Lu2Si2O7 (Fd-3m)

Lu2Si2O7 was derived from Lu2Ti2O7 (Fd-3m) by replacing Ti by Si.

Method
The geometry is from PBEsol (VASP, 520 eV cutoff) under symmetry constraints. Single-point runs followed with the hybrid HSE06 (VASP) and rSCAN (VASP). Values from the machine-learned potential MACE-MPA-0 follow a separate relaxation.

Computing times, on virtual CPUs of a shared server
Method | k-points | One run
PBEsol (VASP) | 4×4×4 | 3.7 min on 1 CPU
rSCAN (VASP) | 4×4×4 | 5.1 min on 2 CPUs
HSE06 (VASP) | 2×2×2 | 14 min on 4 CPUs
MACE-MPA-0 | n/a | under 1 s on 1 CPU
One run is the wall time to compute the 22-atom cell from scratch, at fixed geometry with those k-points, plus any analysis of its bands, orbitals and charges, which differs between methods.

The HSE06 k-mesh misses a band edge, which was reached by a step of 0.21 eV along the PBEsol bands.

Structure
{"space_group": "Fd-3m (No. 227, origin choice 1)", "abc_angstrom": [9.52, 9.52, 9.52], "angles": [90, 90, 90], "sites": [["O", "8b", 0, 0, 0.5], ["O", "48f", 0, 0, 0.1965], ["Si", "16c", 0.125, 0.125, 0.125], ["Lu", "16d", 0.125, 0.125, 0.625]]}

Lu has 8 O at 2.06 to 2.39 Å; Si has 6 O at 1.82 Å.

Properties
Band gap (eV): PBEsol gives 5.02, HSE06 gives 7.02, rSCAN gives 5.73
Formation energy (eV/atom): PBEsol gives −3.242, MACE-MPA-0 gives −3.312
Volume per atom (Å³): PBEsol gives 9.80, MACE-MPA-0 gives 9.89
Mean static permittivity: PBEsol gives 17.5
Bulk modulus (GPa): PBEsol gives 244, MACE-MPA-0 gives 224
Harmonic-mean electron mass (m_e): PBEsol gives 1.124

In PBEsol the gap is indirect; the valence edge is mainly O p; the conduction edge is mainly Lu d.

Experiment
A sample of this composition has been made, with a cell that fits C2/m (Soetebier et al., 2002).

Stability
At 0 K, PBEsol finds no imaginary vibration at the zone centre.